Relaxed structures: Zr2TiVS8

In Zr2TiVS8, one S atom in 16 (site 4 of 4) was replaced by Cl or Se. All runs used one cell of 24 atoms, in which the atoms and the lattice relaxed.

Zr2TiVS8 (P2/m), spin-polarized, relaxed in r2SCAN+D3(BJ):
{"group": "P2/m", "cell": {"a": 6.112, "b": 3.52, "c": 11.441, "beta": 90.14}, "sites": [["S", "2m", 0.3319, 0, 0.8823], ["S", "2m", 0.3325, 0, 0.3682], ["S", "2n", 0.1611, 0.5, 0.1158], ["S", "2n", 0.1675, 0.5, 0.6317], ["Ti", "1e", 0.5, 0.5, 0], ["V", "1a", 0, 0, 0], ["Zr", "1c", 0, 0, 0.5], ["Zr", "1h", 0.5, 0.5, 0.5]]}

Zr2TiVS8 (P2/m), spin-polarized, relaxed in rVV10:
{"group": "P2/m", "cell": {"a": 6.172, "b": 3.549, "c": 11.469, "beta": 90.09}, "sites": [["S", "2m", 0.3306, 0, 0.8811], ["S", "2m", 0.3326, 0, 0.3668], ["S", "2n", 0.1608, 0.5, 0.1176], ["S", "2n", 0.1674, 0.5, 0.6331], ["Ti", "1e", 0.5, 0.5, 0], ["V", "1a", 0, 0, 0], ["Zr", "1c", 0, 0, 0.5], ["Zr", "1h", 0.5, 0.5, 0.5]]}

Zr2TiVS8 (P2/m), spin-polarized, relaxed in HSE06+D3(BJ):
{"group": "P2/m", "cell": {"a": 5.998, "b": 3.506, "c": 11.072, "beta": 90.19}, "sites": [["S", "2m", 0.3275, 0, 0.1203], ["S", "2m", 0.3352, 0, 0.6362], ["S", "2n", 0.1632, 0.5, 0.8814], ["S", "2n", 0.1646, 0.5, 0.3639], ["Ti", "1e", 0.5, 0.5, 0], ["V", "1a", 0, 0, 0], ["Zr", "1c", 0, 0, 0.5], ["Zr", "1h", 0.5, 0.5, 0.5]]}

Cl substituting for S (site 4 of 4) in Zr2TiVS8 (P2/m), 1 in 16, spin-polarized, relaxed in r2SCAN+D3(BJ):
24
Lattice="0 -7.1104 0 6.1618 -3.5552 0.0097 0.0174 3.5552 11.4862" pbc="T T T"
V 5.991 -3.555 0.06
S 5.138 -8.84 1.326
S 5.138 -5.381 1.326
S 2.085 -3.555 1.301
Cl 2.013 -7.11 1.363
S 4.111 -7.11 4.273
S 1.03 -5.328 4.264
S 4.108 -3.555 4.265
S 1.03 -1.782 4.264
Zr 6.162 -7.11 5.77
Zr 3.081 -5.332 5.762
Zr 6.162 -3.555 5.754
Zr 3.081 -1.778 5.762
S 2.047 0 7.25
S 5.134 -5.328 7.255
S 2.051 -3.555 7.257
S 5.134 -1.782 7.255
S 4.091 0 10.073
S 4.126 -3.555 10.169
S 1.018 -1.815 10.225
S 1.018 1.815 10.225
V 0.117 0 11.295
Ti 3.233 -1.675 11.476
Ti 3.233 1.675 11.476

Cl substituting for S (site 4 of 4) in Zr2TiVS8 (P2/m), 1 in 16, spin-polarized, relaxed in rVV10:
24
Lattice="0 -7.1637 0 6.2147 -3.5819 0.0115 0.021 3.5819 11.5007" pbc="T T T"
Ti 3.261 -5.265 0.022
Ti 3.261 -1.899 0.022
V 6.032 -3.582 0.051
S 2.063 -3.582 1.312
S 5.197 -8.931 1.361
Cl 2.036 -7.164 1.386
S 5.197 -5.396 1.361
S 4.153 -7.164 4.259
S 1.044 -5.367 4.251
S 4.149 -3.582 4.25
S 1.044 -1.797 4.251
Zr 6.22 -7.164 5.781
Zr 3.113 -5.373 5.768
Zr 6.221 -3.582 5.761
Zr 3.113 -1.791 5.768
S 5.181 -5.367 7.283
S 2.074 -3.582 7.285
S 5.181 -1.796 7.283
S 2.069 0 7.276
S 4.142 0 10.078
S 4.141 -3.582 10.175
S 1.016 -1.816 10.2
S 1.016 1.816 10.2
V 0.097 0 11.273

Cl substituting for S (site 4 of 4) in Zr2TiVS8 (P2/m), 1 in 16, spin-polarized, relaxed in HSE06+D3(BJ):
24
Lattice="0 -7.0201 0 6.0811 -3.5101 0.0089 0.0163 3.5101 11.1242" pbc="T T T"
V 5.965 -3.51 0.056
S 5.055 -8.705 1.326
S 5.055 -5.335 1.326
S 2.062 -3.51 1.299
Cl 1.996 -7.02 1.359
S 4.056 -7.02 4.092
S 1.014 -5.257 4.08
S 4.05 -3.51 4.079
S 1.014 -1.763 4.08
Zr 6.08 -7.02 5.592
Zr 3.04 -5.264 5.582
Zr 6.08 -3.51 5.567
Zr 3.04 -1.756 5.582
S 5.066 -5.258 7.076
S 2.023 -3.51 7.082
S 5.066 -1.762 7.076
S 2.015 0 7.071
S 4.037 0 9.717
S 4.07 -3.51 9.791
S 1.017 -1.777 9.861
S 1.017 1.777 9.861
V 0.094 0 10.986
Ti 3.176 -1.662 11.095
Ti 3.176 1.662 11.095

Se substituting for S (site 4 of 4) in Zr2TiVS8 (P2/m), 1 in 16, spin-polarized, relaxed in r2SCAN+D3(BJ):
24
Lattice="0 -7.0922 0 6.1406 -3.5461 0.0021 0.0036 3.5461 11.5298" pbc="T T T"
V 5.926 -3.546 0.173
S 5.18 -8.888 1.322
S 5.18 -5.296 1.322
S 2.054 -3.546 1.304
Se 2.073 -7.092 1.47
S 4.106 -7.092 4.275
S 1.033 -5.318 4.275
S 4.105 -3.546 4.272
S 1.033 -1.775 4.275
Zr 3.08 -5.318 5.774
Zr 0.01 -3.546 5.776
Zr 3.08 -1.774 5.774
Zr 0.009 0 5.772
S 5.126 -5.318 7.271
S 2.059 -3.546 7.271
S 5.126 -1.774 7.271
S 2.057 0 7.271
S 4.115 -3.546 10.214
S 1.003 -1.803 10.189
S 4.176 0 10.165
S 1.003 1.803 10.189
Ti 2.985 -1.755 11.423
V 0.091 0 11.437
Ti 2.985 1.755 11.423

Se substituting for S (site 4 of 4) in Zr2TiVS8 (P2/m), 1 in 16, spin-polarized, relaxed in rVV10:
24
Lattice="0 -7.155 0 6.197 -3.5775 -0.0005 -0.0012 3.5775 11.5567" pbc="T T T"
V 5.971 -3.578 0.173
S 5.229 -8.962 1.342
S 5.229 -5.348 1.342
S 2.056 -3.578 1.32
Se 2.098 -7.155 1.497
S 4.137 -7.155 4.271
S 1.037 -5.364 4.272
S 4.136 -3.578 4.266
S 1.037 -1.791 4.272
Zr 3.103 -5.365 5.79
Zr 0.005 -3.578 5.79
Zr 3.103 -1.79 5.79
Zr 0.003 0 5.787
S 5.169 -5.365 7.305
S 2.072 -3.578 7.307
S 5.169 -1.79 7.305
S 2.07 0 7.306
S 4.156 -3.578 10.218
S 1.008 -1.803 10.189
S 4.21 0 10.167
S 1.008 1.803 10.189
Ti 3.017 -1.771 11.447
V 0.111 0 11.443
Ti 3.017 1.771 11.447

Se substituting for S (site 4 of 4) in Zr2TiVS8 (P2/m), 1 in 16, spin-polarized, relaxed in HSE06+D3(BJ):
24
Lattice="0 -7.0123 0 6.0624 -3.5062 0.0013 0.0023 3.5062 11.1505" pbc="T T T"
V 5.824 -3.506 0.166
S 5.125 -8.83 1.33
S 5.125 -5.195 1.33
S 2.046 -3.506 1.308
Se 2.046 -7.012 1.464
S 4.054 -7.012 4.073
S 1.019 -5.26 4.082
S 4.056 -3.506 4.077
S 1.019 -1.753 4.082
Zr 3.041 -5.258 5.58
Zr 0.011 -3.506 5.581
Zr 3.041 -1.755 5.58
Zr 0.009 0 5.587
S 5.062 -5.26 7.08
S 2.036 -3.506 7.075
S 5.062 -1.752 7.08
S 2.036 0 7.083
S 0.993 -1.818 9.806
S 4.144 0 9.782
S 0.993 1.818 9.806
S 4.051 -3.506 9.856
Ti 2.917 -1.743 11.04
Ti 2.917 1.743 11.04
V 0.091 0 11.082
